Relaxed structures: SrNiO3

Films of SrNiO3 with (10-10) faces were cut to different thicknesses. Each has the bulk's composition, and bare surfaces. Indices refer to the conventional cell of the ordered crystal (P63mc). The in-plane lattice was held at the bulk's, and all atoms relaxed.

SrNiO3 (P63mc), relaxed in r2SCAN+rVV10:
{"group": "P6_3mc", "cell": {"a": 5.352, "c": 4.733}, "sites": [["Ni", "2a", 0, 0, 0.3183], ["O", "6c", 0.1544, 0.3087, 0.5695], ["Sr", "2b", "1/3", "2/3", 0.0239]]}

The (10-10) surface of SrNiO3 (P63mc), 4.6 Å film, relaxed in HSE06:
10
Lattice="5.4 0 0 0 4.7752 0 0 0 16.0837" pbc="T T F"
O 2.7 2.053 6.622
Sr 0 2.402 6.704
O 1.439 4.396 7.378
O 3.961 4.396 7.378
Ni 2.7 0.836 8.021
Ni 2.7 3.223 8.062
O 1.439 2.009 8.706
O 3.961 2.009 8.706
Sr 0 0.015 9.379
O 2.7 4.441 9.461

The (10-10) surface of SrNiO3 (P63mc), 4.6 Å film, relaxed in PBEsol:
10
Lattice="5.3411 0 0 0 4.7936 0 0 0 16.0837" pbc="T T F"
O 2.671 2.061 6.61
Sr 0 2.41 6.709
O 1.4 4.414 7.366
O 3.941 4.414 7.366
Ni 2.671 0.838 8.019
Ni 2.671 3.235 8.065
O 1.4 2.018 8.718
O 3.941 2.018 8.718
Sr 0 0.014 9.375
O 2.671 4.458 9.474

The (10-10) surface of SrNiO3 (P63mc), 4.6 Å film, relaxed in r2SCAN:
10
Lattice="5.3855 0 0 0 4.766 0 0 0 16.0837" pbc="T T F"
O 2.693 2.057 6.609
Sr 0 2.339 6.693
O 1.418 4.407 7.361
O 3.968 4.407 7.361
Ni 2.693 0.847 8.025
Ni 2.693 3.23 8.059
O 1.418 2.024 8.723
O 3.968 2.024 8.723
Sr 0 4.722 9.391
O 2.693 4.44 9.475

The (10-10) surface of SrNiO3 (P63mc), 4.6 Å film, relaxed in r2SCAN+rVV10:
10
Lattice="5.352 0 0 0 4.7348 0 0 0 16.0837" pbc="T T F"
O 2.676 2.051 6.608
Sr 0 2.279 6.69
O 1.401 4.392 7.355
O 3.951 4.392 7.355
Ni 2.676 0.852 8.028
Ni 2.676 3.22 8.056
O 1.401 2.024 8.729
O 3.951 2.024 8.729
Sr 0 4.646 9.394
O 2.676 4.418 9.476

The (10-10) surface of SrNiO3 (P63mc), 9.3 Å film, relaxed in HSE06:
20
Lattice="5.4 0 0 0 4.7752 0 0 0 20.7092" pbc="T T F"
O 2.7 2.042 6.583
Sr 0 2.393 6.736
O 1.445 4.403 7.325
O 3.955 4.403 7.325
Ni 2.7 0.83 7.967
Ni 2.7 3.233 7.986
O 1.476 2.014 8.696
O 3.924 2.014 8.696
O 2.7 4.421 9.417
Sr 0 0.027 9.636
Sr 2.7 2.414 11.073
O 0 2.033 11.292
O 1.224 4.402 12.014
O 4.176 4.402 12.014
Ni 0 0.845 12.723
Ni 0 3.218 12.742
O 1.255 2.015 13.384
O 4.145 2.015 13.384
Sr 2.7 0.005 13.974
O 0 4.43 14.126

The (10-10) surface of SrNiO3 (P63mc), 9.3 Å film, relaxed in PBEsol:
20
Lattice="5.3411 0 0 0 4.7936 0 0 0 20.7092" pbc="T T F"
O 2.671 2.052 6.592
Sr 0 2.401 6.762
O 1.404 4.422 7.341
O 3.937 4.422 7.341
Ni 2.671 0.834 7.989
Ni 2.671 3.244 8.011
O 1.436 2.024 8.73
O 3.905 2.024 8.73
O 2.671 4.44 9.454
Sr 0 0.016 9.64
Sr 2.671 2.413 11.069
O 0 2.044 11.255
O 1.234 4.421 11.979
O 4.107 4.421 11.979
Ni 0 0.847 12.698
Ni 0 3.231 12.721
O 1.267 2.025 13.368
O 4.074 2.025 13.368
Sr 2.671 0.004 13.947
O 0 4.449 14.117

The (10-10) surface of SrNiO3 (P63mc), 9.3 Å film, relaxed in r2SCAN:
20
Lattice="5.3855 0 0 0 4.766 0 0 0 20.7092" pbc="T T F"
O 2.693 2.05 6.572
Sr 0 2.326 6.726
O 1.422 4.413 7.318
O 3.964 4.413 7.318
Ni 2.693 0.842 7.973
Ni 2.693 3.24 7.989
O 1.455 2.029 8.714
O 3.931 2.029 8.714
O 2.693 4.427 9.439
Sr 0 4.727 9.635
Sr 2.693 2.344 11.074
O 0 2.044 11.27
O 1.238 4.412 11.995
O 4.148 4.412 11.995
Ni 0 0.857 12.72
Ni 0 3.225 12.736
O 1.271 2.03 13.391
O 4.114 2.03 13.391
Sr 2.693 4.709 13.983
O 0 4.433 14.137

The (10-10) surface of SrNiO3 (P63mc), 9.3 Å film, relaxed in r2SCAN+rVV10:
20
Lattice="5.352 0 0 0 4.7348 0 0 0 20.7092" pbc="T T F"
O 2.676 2.047 6.582
Sr 0 2.26 6.732
O 1.403 4.399 7.326
O 3.949 4.399 7.326
Ni 2.676 0.849 7.987
Ni 2.676 3.231 7.999
O 1.437 2.031 8.729
O 3.915 2.031 8.729
O 2.676 4.41 9.453
Sr 0 4.641 9.637
Sr 2.676 2.274 11.073
O 0 2.042 11.256
O 1.239 4.398 11.98
O 4.113 4.398 11.98
Ni 0 0.864 12.71
Ni 0 3.216 12.722
O 1.273 2.032 13.383
O 4.079 2.032 13.383
Sr 2.676 4.627 13.977
O 0 4.414 14.127

The (10-10) surface of SrNiO3 (P63mc), 13.9 Å film, relaxed in HSE06:
30
Lattice="5.4 0 0 0 4.7752 0 0 0 25.3347" pbc="T T F"
O 2.7 2.025 6.557
Sr 0 2.379 6.706
O 1.445 4.387 7.298
O 3.955 4.387 7.298
Ni 2.7 0.814 7.942
Ni 2.7 3.216 7.961
O 1.476 1.999 8.671
O 3.924 1.999 8.671
O 2.7 4.401 9.388
Sr 0 0.02 9.585
Sr 2.7 2.43 11.088
O 0 2.058 11.255
O 1.222 4.44 11.966
O 4.179 4.44 11.966
Ni 0 0.871 12.667
Ni 0 3.259 12.668
O 1.222 2.052 13.369
O 4.179 2.052 13.369
O 0 4.445 14.08
Sr 2.7 0.042 14.247
Sr 0 2.407 15.75
O 2.7 2.013 15.947
O 1.476 4.386 16.663
O 3.924 4.386 16.663
Ni 2.7 0.828 17.373
Ni 2.7 3.202 17.392
O 1.445 1.999 18.036
O 3.955 1.999 18.036
Sr 0 4.767 18.628
O 2.7 4.412 18.778

The (10-10) surface of SrNiO3 (P63mc), 13.9 Å film, relaxed in PBEsol:
30
Lattice="5.3411 0 0 0 4.7936 0 0 0 25.3347" pbc="T T F"
O 2.671 2.055 6.592
Sr 0 2.401 6.759
O 1.404 4.425 7.339
O 3.937 4.425 7.339
Ni 2.671 0.837 7.989
Ni 2.671 3.247 8.011
O 1.436 2.029 8.732
O 3.905 2.029 8.732
O 2.671 4.442 9.451
Sr 0 0.008 9.616
Sr 2.671 2.412 11.106
O 0 2.028 11.241
O 1.234 4.421 11.96
O 4.107 4.421 11.96
Ni 0 0.836 12.667
Ni 0 3.233 12.668
O 1.234 2.025 13.375
O 4.107 2.025 13.375
O 0 4.425 14.094
Sr 2.671 0.015 14.228
Sr 0 2.405 15.719
O 2.671 2.045 15.884
O 1.436 4.426 16.603
O 3.905 4.426 16.603
Ni 2.671 0.85 17.323
Ni 2.671 3.234 17.345
O 1.404 2.028 17.996
O 3.937 2.028 17.996
Sr 0 0.004 18.575
O 2.671 4.452 18.743

The (10-10) surface of SrNiO3 (P63mc), 13.9 Å film, relaxed in r2SCAN:
30
Lattice="5.3855 0 0 0 4.766 0 0 0 25.3347" pbc="T T F"
O 2.693 2.045 6.553
Sr 0 2.319 6.703
O 1.422 4.409 7.297
O 3.964 4.409 7.297
Ni 2.693 0.838 7.955
Ni 2.693 3.235 7.97
O 1.456 2.025 8.697
O 3.93 2.025 8.697
O 2.693 4.42 9.417
Sr 0 4.724 9.59
Sr 2.693 2.35 11.089
O 0 2.046 11.237
O 1.237 4.424 11.958
O 4.148 4.424 11.958
Ni 0 0.859 12.666
Ni 0 3.242 12.668
O 1.237 2.041 13.377
O 4.148 2.041 13.377
O 0 4.429 14.098
Sr 2.693 4.733 14.246
Sr 0 2.341 15.745
O 2.693 2.037 15.918
O 1.456 4.408 16.638
O 3.93 4.408 16.638
Ni 2.693 0.852 17.364
Ni 2.693 3.221 17.38
O 1.422 2.026 18.037
O 3.964 2.026 18.037
Sr 0 4.702 18.632
O 2.693 4.428 18.782

The (10-10) surface of SrNiO3 (P63mc), 13.9 Å film, relaxed in r2SCAN+rVV10:
30
Lattice="5.352 0 0 0 4.7348 0 0 0 25.3347" pbc="T T F"
O 2.676 2.045 6.577
Sr 0 2.253 6.724
O 1.404 4.398 7.319
O 3.948 4.398 7.319
Ni 2.676 0.848 7.982
Ni 2.676 3.229 7.994
O 1.438 2.03 8.726
O 3.914 2.03 8.726
O 2.676 4.406 9.444
Sr 0 4.633 9.607
Sr 2.676 2.271 11.102
O 0 2.043 11.234
O 1.24 4.407 11.957
O 4.112 4.407 11.957
Ni 0 0.863 12.667
Ni 0 3.23 12.668
O 1.24 2.04 13.378
O 4.112 2.04 13.378
O 0 4.41 14.101
Sr 2.676 4.639 14.232
Sr 0 2.265 15.727
O 2.676 2.039 15.89
O 1.438 4.397 16.609
O 3.914 4.397 16.609
Ni 2.676 0.862 17.34
Ni 2.676 3.215 17.353
O 1.404 2.03 18.016
O 3.948 2.03 18.016
Sr 0 4.621 18.611
O 2.676 4.412 18.758

The (10-10) surface of SrNiO3 (P63mc), 18.5 Å film, relaxed in HSE06:
40
Lattice="5.4 0 0 0 4.7752 0 0 0 29.9603" pbc="T T F"
O 2.7 2.021 6.533
Sr 0 2.375 6.684
O 1.445 4.383 7.274
O 3.955 4.383 7.274
Ni 2.7 0.811 7.919
Ni 2.7 3.212 7.938
O 1.476 1.995 8.648
O 3.924 1.995 8.648
O 2.7 4.398 9.364
Sr 0 0.015 9.564
Sr 2.7 2.423 11.061
O 0 2.043 11.231
O 1.222 4.427 11.942
O 4.178 4.427 11.942
Ni 0 0.858 12.644
Ni 0 3.245 12.646
O 1.221 2.04 13.348
O 4.179 2.04 13.348
O 0 4.431 14.053
Sr 2.7 0.04 14.197
Sr 0 2.428 15.764
O 2.7 2.043 15.907
O 1.479 4.427 16.612
O 3.921 4.427 16.612
Ni 2.7 0.858 17.315
Ni 2.7 3.246 17.316
O 1.478 2.039 18.018
O 3.922 2.039 18.018
O 2.7 4.431 18.729
Sr 0 0.035 18.899
Sr 2.7 2.403 20.397
O 0 2.01 20.596
O 1.224 4.383 21.312
O 4.176 4.383 21.312
Ni 0 0.824 22.023
Ni 0 3.198 22.042
O 1.255 1.995 22.686
O 4.145 1.995 22.686
Sr 2.7 4.763 23.277
O 0 4.409 23.427

The (10-10) surface of SrNiO3 (P63mc), 18.5 Å film, relaxed in PBEsol:
40
Lattice="5.3411 0 0 0 4.7936 0 0 0 29.9603" pbc="T T F"
O 2.671 2.054 6.597
Sr 0 2.402 6.763
O 1.404 4.424 7.344
O 3.937 4.424 7.344
Ni 2.671 0.837 7.994
Ni 2.671 3.246 8.016
O 1.436 2.028 8.737
O 3.905 2.028 8.737
O 2.671 4.441 9.457
Sr 0 0.016 9.619
Sr 2.671 2.412 11.104
O 0 2.026 11.246
O 1.234 4.426 11.962
O 4.107 4.426 11.962
Ni 0 0.84 12.673
Ni 0 3.237 12.671
O 1.233 2.029 13.381
O 4.108 2.029 13.381
O 0 4.425 14.095
Sr 2.671 0.01 14.208
Sr 0 2.407 15.753
O 2.671 2.028 15.865
O 1.437 4.426 16.579
O 3.904 4.426 16.579
Ni 2.671 0.84 17.289
Ni 2.671 3.236 17.287
O 1.436 2.029 17.999
O 3.905 2.029 17.999
O 2.671 4.422 18.714
Sr 0 0.015 18.856
Sr 2.671 2.412 20.341
O 0 2.044 20.503
O 1.234 4.425 21.223
O 4.107 4.425 21.223
Ni 0 0.85 21.944
Ni 0 3.233 21.966
O 1.266 2.028 22.616
O 4.075 2.028 22.616
Sr 2.671 0.005 23.197
O 0 4.451 23.363

The (10-10) surface of SrNiO3 (P63mc), 18.5 Å film, relaxed in r2SCAN:
40
Lattice="5.3855 0 0 0 4.766 0 0 0 29.9603" pbc="T T F"
O 2.693 2.039 6.534
Sr 0 2.317 6.685
O 1.422 4.402 7.278
O 3.964 4.402 7.278
Ni 2.693 0.832 7.935
Ni 2.693 3.229 7.951
O 1.456 2.019 8.677
O 3.93 2.019 8.677
O 2.693 4.413 9.397
Sr 0 4.72 9.574
Sr 2.693 2.347 11.071
O 0 2.048 11.218
O 1.238 4.427 11.938
O 4.148 4.427 11.938
Ni 0 0.862 12.65
Ni 0 3.244 12.651
O 1.237 2.045 13.362
O 4.149 2.045 13.362
O 0 4.429 14.077
Sr 2.693 4.729 14.199
Sr 0 2.346 15.762
O 2.693 2.046 15.883
O 1.456 4.428 16.598
O 3.93 4.428 16.598
Ni 2.693 0.861 17.31
Ni 2.693 3.245 17.31
O 1.455 2.044 18.022
O 3.931 2.044 18.022
O 2.693 4.431 18.742
Sr 0 4.73 18.889
Sr 2.693 2.337 20.386
O 0 2.03 20.563
O 1.237 4.402 21.283
O 4.148 4.402 21.283
Ni 0 0.846 22.009
Ni 0 3.215 22.025
O 1.271 2.019 22.682
O 4.115 2.019 22.682
Sr 2.693 4.7 23.275
O 0 4.422 23.427

The (10-10) surface of SrNiO3 (P63mc), 18.5 Å film, relaxed in r2SCAN+rVV10:
40
Lattice="5.352 0 0 0 4.7348 0 0 0 29.9603" pbc="T T F"
O 2.676 2.038 6.573
Sr 0 2.242 6.72
O 1.403 4.391 7.314
O 3.949 4.391 7.314
Ni 2.676 0.841 7.978
Ni 2.676 3.223 7.99
O 1.438 2.023 8.722
O 3.914 2.023 8.722
O 2.676 4.399 9.441
Sr 0 4.624 9.605
Sr 2.676 2.263 11.095
O 0 2.051 11.229
O 1.241 4.416 11.951
O 4.111 4.416 11.951
Ni 0 0.871 12.664
Ni 0 3.238 12.665
O 1.24 2.049 13.377
O 4.112 2.049 13.377
O 0 4.417 14.094
Sr 2.676 4.629 14.204
Sr 0 2.261 15.756
O 2.676 2.05 15.866
O 1.436 4.416 16.583
O 3.916 4.416 16.583
Ni 2.676 0.87 17.295
Ni 2.676 3.238 17.296
O 1.435 2.049 18.009
O 3.917 2.049 18.009
O 2.676 4.418 18.731
Sr 0 4.63 18.865
Sr 2.676 2.257 20.355
O 0 2.032 20.52
O 1.238 4.391 21.238
O 4.114 4.391 21.238
Ni 0 0.855 21.97
Ni 0 3.208 21.982
O 1.273 2.024 22.646
O 4.079 2.024 22.646
Sr 2.676 4.609 23.24
O 0 4.405 23.388
